Relaxed structures: YZr2N3

In YZr2N3, one N atom in 15 (next to 1 Y and 5 Zr) was replaced by C, O or P. All runs used one cell of 30 atoms, in which the atoms and the lattice relaxed.

YZr2N3 (I4/mmm), relaxed in GAM (VASP):
{"group": "I4/mmm", "cell": {"a": 3.333, "c": 14.12}, "sites": [["N", "2b", 0, 0, 0.5], ["N", "4e", 0, 0, 0.1704], ["Y", "2a", 0, 0, 0], ["Zr", "4e", 0, 0, 0.3308]]}

YZr2N3 (I4/mmm), relaxed in r2SCAN+rVV10 (our DFT code):
{"group": "I4/mmm", "cell": {"a": 3.304, "c": 13.988}, "sites": [["N", "2b", 0, 0, 0.5], ["N", "4e", 0, 0, 0.171], ["Y", "2a", 0, 0, 0], ["Zr", "4e", 0, 0, 0.3322]]}

YZr2N3 (I4/mmm), relaxed in HSE06 (our DFT code):
{"group": "I4/mmm", "cell": {"a": 3.293, "c": 13.967}, "sites": [["N", "2b", 0, 0, 0.5], ["N", "4e", 0, 0, 0.1709], ["Y", "2a", 0, 0, 0], ["Zr", "4e", 0, 0, 0.3318]]}

C substituting for N (next to 1 Y and 5 Zr) in YZr2N3 (I4/mmm), 1 in 15, relaxed in r2SCAN (our DFT code):
{"group": "I4", "cell": {"a": 7.418, "c": 14.051}, "sites": [["C", "2a", 0, 0, 0.9707], ["N", "2a", 0, 0, 0.3026], ["N", "2a", 0, 0, 0.6279], ["N", "8c", 0.0998, 0.297, 0.4718], ["N", "8c", 0.1005, 0.3014, 0.7979], ["N", "8c", 0.1006, 0.3019, 0.1295], ["Y", "2a", 0, 0, 0.7985], ["Y", "8c", 0.1006, 0.3001, 0.3006], ["Zr", "2a", 0, 0, 0.1318], ["Zr", "2a", 0, 0, 0.4679], ["Zr", "8c", 0.0962, 0.2957, 0.9682], ["Zr", "8c", 0.1005, 0.3007, 0.6321]]}

C substituting for N (next to 1 Y and 5 Zr) in YZr2N3 (I4/mmm), 1 in 15, relaxed in PBEsol (our DFT code):
{"group": "I4", "cell": {"a": 7.361, "c": 13.933}, "sites": [["C", "2a", 0, 0, 0.9708], ["N", "2a", 0, 0, 0.302], ["N", "2a", 0, 0, 0.628], ["N", "8c", 0.1003, 0.2977, 0.4717], ["N", "8c", 0.1004, 0.3011, 0.7984], ["N", "8c", 0.1005, 0.3015, 0.1294], ["Y", "2a", 0, 0, 0.7984], ["Y", "8c", 0.1005, 0.3001, 0.3005], ["Zr", "2a", 0, 0, 0.1324], ["Zr", "2a", 0, 0, 0.4675], ["Zr", "8c", 0.0972, 0.2971, 0.9677], ["Zr", "8c", 0.1004, 0.3006, 0.6325]]}

C substituting for N (next to 1 Y and 5 Zr) in YZr2N3 (I4/mmm), 1 in 15, relaxed in GAM (VASP):
{"group": "I4", "cell": {"a": 7.466, "c": 14.153}, "sites": [["C", "2a", 0, 0, 0.9689], ["N", "2a", 0, 0, 0.3042], ["N", "2a", 0, 0, 0.6274], ["N", "8c", 0.0987, 0.2946, 0.4718], ["N", "8c", 0.1007, 0.3015, 0.7967], ["N", "8c", 0.102, 0.3046, 0.1304], ["Y", "2a", 0, 0, 0.7986], ["Y", "8c", 0.101, 0.3004, 0.3011], ["Zr", "2a", 0, 0, 0.1299], ["Zr", "2a", 0, 0, 0.4687], ["Zr", "8c", 0.0943, 0.2922, 0.9696], ["Zr", "8c", 0.1043, 0.3032, 0.631]]}

C substituting for N (next to 1 Y and 5 Zr) in YZr2N3 (I4/mmm), 1 in 15, relaxed in r2SCAN+rVV10 (our DFT code):
{"group": "I4", "cell": {"a": 7.402, "c": 14.019}, "sites": [["C", "2a", 0, 0, 0.9707], ["N", "2a", 0, 0, 0.3024], ["N", "2a", 0, 0, 0.6279], ["N", "8c", 0.0998, 0.2971, 0.4717], ["N", "8c", 0.1004, 0.3014, 0.798], ["N", "8c", 0.1006, 0.3018, 0.1295], ["Y", "2a", 0, 0, 0.7985], ["Y", "8c", 0.1006, 0.3001, 0.3006], ["Zr", "2a", 0, 0, 0.132], ["Zr", "2a", 0, 0, 0.4678], ["Zr", "8c", 0.0965, 0.296, 0.968], ["Zr", "8c", 0.1005, 0.3007, 0.6322]]}

C substituting for N (next to 1 Y and 5 Zr) in YZr2N3 (I4/mmm), 1 in 15, relaxed in HSE06 (our DFT code):
{"group": "I4", "cell": {"a": 7.381, "c": 13.993}, "sites": [["C", "2a", 0, 0, 0.9705], ["N", "2a", 0, 0, 0.3026], ["N", "2a", 0, 0, 0.6278], ["N", "8c", 0.0996, 0.2968, 0.4719], ["N", "8c", 0.1005, 0.3015, 0.7977], ["N", "8c", 0.1007, 0.3021, 0.1296], ["Y", "2a", 0, 0, 0.7986], ["Y", "8c", 0.1006, 0.3002, 0.3007], ["Zr", "2a", 0, 0, 0.1316], ["Zr", "2a", 0, 0, 0.468], ["Zr", "8c", 0.096, 0.2955, 0.9683], ["Zr", "8c", 0.1007, 0.3009, 0.632]]}

O substituting for N (next to 1 Y and 5 Zr) in YZr2N3 (I4/mmm), 1 in 15, relaxed in r2SCAN (our DFT code):
{"group": "I4", "cell": {"a": 7.411, "c": 14.009}, "sites": [["N", "2a", 0, 0, 0.2956], ["N", "2a", 0, 0, 0.6303], ["N", "8c", 0.099, 0.2986, 0.1286], ["N", "8c", 0.0998, 0.2987, 0.8023], ["N", "8c", 0.102, 0.3033, 0.4698], ["O", "2a", 0, 0, 0.971], ["Y", "2a", 0, 0, 0.799], ["Y", "8c", 0.101, 0.3007, 0.2991], ["Zr", "2a", 0, 0, 0.136], ["Zr", "2a", 0, 0, 0.4687], ["Zr", "8c", 0.1025, 0.301, 0.6319], ["Zr", "8c", 0.1111, 0.3125, 0.9681]]}

O substituting for N (next to 1 Y and 5 Zr) in YZr2N3 (I4/mmm), 1 in 15, relaxed in PBEsol (our DFT code):
{"group": "I4", "cell": {"a": 7.353, "c": 13.893}, "sites": [["N", "2a", 0, 0, 0.2967], ["N", "2a", 0, 0, 0.6299], ["N", "8c", 0.0994, 0.2988, 0.1285], ["N", "8c", 0.0997, 0.2988, 0.8021], ["N", "8c", 0.1016, 0.3026, 0.47], ["O", "2a", 0, 0, 0.971], ["Y", "2a", 0, 0, 0.7989], ["Y", "8c", 0.1008, 0.3005, 0.2991], ["Zr", "2a", 0, 0, 0.1361], ["Zr", "2a", 0, 0, 0.4681], ["Zr", "8c", 0.1023, 0.3011, 0.6325], ["Zr", "8c", 0.1091, 0.3115, 0.9675]]}

O substituting for N (next to 1 Y and 5 Zr) in YZr2N3 (I4/mmm), 1 in 15, relaxed in GAM (VASP):
{"group": "I4", "cell": {"a": 7.467, "c": 14.124}, "sites": [["N", "2a", 0, 0, 0.2923], ["N", "2a", 0, 0, 0.6332], ["N", "8c", 0.0964, 0.2952, 0.1283], ["N", "8c", 0.0998, 0.2986, 0.8038], ["N", "8c", 0.1041, 0.3066, 0.4686], ["O", "2a", 0, 0, 0.971], ["Y", "2a", 0, 0, 0.7999], ["Y", "8c", 0.101, 0.3008, 0.2986], ["Zr", "2a", 0, 0, 0.1359], ["Zr", "2a", 0, 0, 0.4703], ["Zr", "8c", 0.0989, 0.2969, 0.6309], ["Zr", "8c", 0.1154, 0.315, 0.9693]]}

O substituting for N (next to 1 Y and 5 Zr) in YZr2N3 (I4/mmm), 1 in 15, relaxed in r2SCAN+rVV10 (our DFT code):
{"group": "I4", "cell": {"a": 7.394, "c": 13.976}, "sites": [["N", "2a", 0, 0, 0.296], ["N", "2a", 0, 0, 0.6302], ["N", "8c", 0.0991, 0.2987, 0.1286], ["N", "8c", 0.0998, 0.2987, 0.8022], ["N", "8c", 0.1021, 0.3033, 0.4699], ["O", "2a", 0, 0, 0.971], ["Y", "2a", 0, 0, 0.7991], ["Y", "8c", 0.1009, 0.3006, 0.2991], ["Zr", "2a", 0, 0, 0.136], ["Zr", "2a", 0, 0, 0.4684], ["Zr", "8c", 0.1023, 0.3009, 0.6322], ["Zr", "8c", 0.1104, 0.3121, 0.9679]]}

O substituting for N (next to 1 Y and 5 Zr) in YZr2N3 (I4/mmm), 1 in 15, relaxed in HSE06 (our DFT code):
{"group": "I4", "cell": {"a": 7.375, "c": 13.95}, "sites": [["N", "2a", 0, 0, 0.2952], ["N", "2a", 0, 0, 0.6305], ["N", "8c", 0.0987, 0.2988, 0.1287], ["N", "8c", 0.0998, 0.2986, 0.8024], ["N", "8c", 0.1023, 0.3037, 0.4695], ["O", "2a", 0, 0, 0.9713], ["Y", "2a", 0, 0, 0.7991], ["Y", "8c", 0.1011, 0.3008, 0.2991], ["Zr", "2a", 0, 0, 0.1359], ["Zr", "2a", 0, 0, 0.4689], ["Zr", "8c", 0.1028, 0.3011, 0.6316], ["Zr", "8c", 0.1126, 0.3131, 0.9684]]}

P substituting for N (next to 1 Y and 5 Zr) in YZr2N3 (I4/mmm), 1 in 15, relaxed in r2SCAN (our DFT code):
{"group": "I4", "cell": {"a": 7.484, "c": 14.201}, "sites": [["N", "2a", 0, 0, 0.3016], ["N", "2a", 0, 0, 0.6256], ["N", "8c", 0.101, 0.3021, 0.7959], ["N", "8c", 0.1024, 0.305, 0.1313], ["N", "8c", 0.1027, 0.296, 0.4717], ["P", "2a", 0, 0, 0.9686], ["Y", "2a", 0, 0, 0.7885], ["Y", "8c", 0.1026, 0.3016, 0.3008], ["Zr", "2a", 0, 0, 0.1424], ["Zr", "2a", 0, 0, 0.4685], ["Zr", "8c", 0.1064, 0.3056, 0.6322], ["Zr", "8c", 0.1101, 0.3165, 0.9694]]}

P substituting for N (next to 1 Y and 5 Zr) in YZr2N3 (I4/mmm), 1 in 15, relaxed in PBEsol (our DFT code):
{"group": "I4", "cell": {"a": 7.426, "c": 14.07}, "sites": [["N", "2a", 0, 0, 0.3018], ["N", "2a", 0, 0, 0.6257], ["N", "8c", 0.1008, 0.302, 0.7969], ["N", "8c", 0.1016, 0.3038, 0.1309], ["N", "8c", 0.1033, 0.2963, 0.4715], ["P", "2a", 0, 0, 0.9687], ["Y", "2a", 0, 0, 0.7888], ["Y", "8c", 0.1026, 0.3014, 0.3006], ["Zr", "2a", 0, 0, 0.143], ["Zr", "2a", 0, 0, 0.4679], ["Zr", "8c", 0.105, 0.3043, 0.6325], ["Zr", "8c", 0.1097, 0.3168, 0.9686]]}

P substituting for N (next to 1 Y and 5 Zr) in YZr2N3 (I4/mmm), 1 in 15, relaxed in GAM (VASP):
{"group": "I4", "cell": {"a": 7.521, "c": 14.307}, "sites": [["N", "2a", 0, 0, 0.3011], ["N", "2a", 0, 0, 0.6255], ["N", "8c", 0.1007, 0.3016, 0.7949], ["N", "8c", 0.1028, 0.2948, 0.4711], ["N", "8c", 0.1036, 0.3056, 0.1322], ["P", "2a", 0, 0, 0.9679], ["Y", "2a", 0, 0, 0.7885], ["Y", "8c", 0.1024, 0.3014, 0.301], ["Zr", "2a", 0, 0, 0.1401], ["Zr", "2a", 0, 0, 0.4704], ["Zr", "8c", 0.1076, 0.3147, 0.9713], ["Zr", "8c", 0.1079, 0.3072, 0.6311]]}

P substituting for N (next to 1 Y and 5 Zr) in YZr2N3 (I4/mmm), 1 in 15, relaxed in r2SCAN+rVV10 (our DFT code):
{"group": "I4", "cell": {"a": 7.468, "c": 14.164}, "sites": [["N", "2a", 0, 0, 0.3018], ["N", "2a", 0, 0, 0.6256], ["N", "8c", 0.101, 0.3021, 0.7962], ["N", "8c", 0.1023, 0.3049, 0.1313], ["N", "8c", 0.1028, 0.296, 0.4716], ["P", "2a", 0, 0, 0.9686], ["Y", "2a", 0, 0, 0.7886], ["Y", "8c", 0.1026, 0.3016, 0.3008], ["Zr", "2a", 0, 0, 0.1425], ["Zr", "2a", 0, 0, 0.4682], ["Zr", "8c", 0.106, 0.3053, 0.6323], ["Zr", "8c", 0.1097, 0.3164, 0.9691]]}

P substituting for N (next to 1 Y and 5 Zr) in YZr2N3 (I4/mmm), 1 in 15, relaxed in HSE06 (our DFT code):
{"group": "I4", "cell": {"a": 7.447, "c": 14.145}, "sites": [["N", "2a", 0, 0, 0.3013], ["N", "2a", 0, 0, 0.6255], ["N", "8c", 0.101, 0.302, 0.7958], ["N", "8c", 0.1028, 0.3054, 0.1314], ["N", "8c", 0.1033, 0.2969, 0.4717], ["P", "2a", 0, 0, 0.9685], ["Y", "2a", 0, 0, 0.7884], ["Y", "8c", 0.1028, 0.3017, 0.3008], ["Zr", "2a", 0, 0, 0.1424], ["Zr", "2a", 0, 0, 0.4687], ["Zr", "8c", 0.1074, 0.3062, 0.6319], ["Zr", "8c", 0.1112, 0.3172, 0.9697]]}
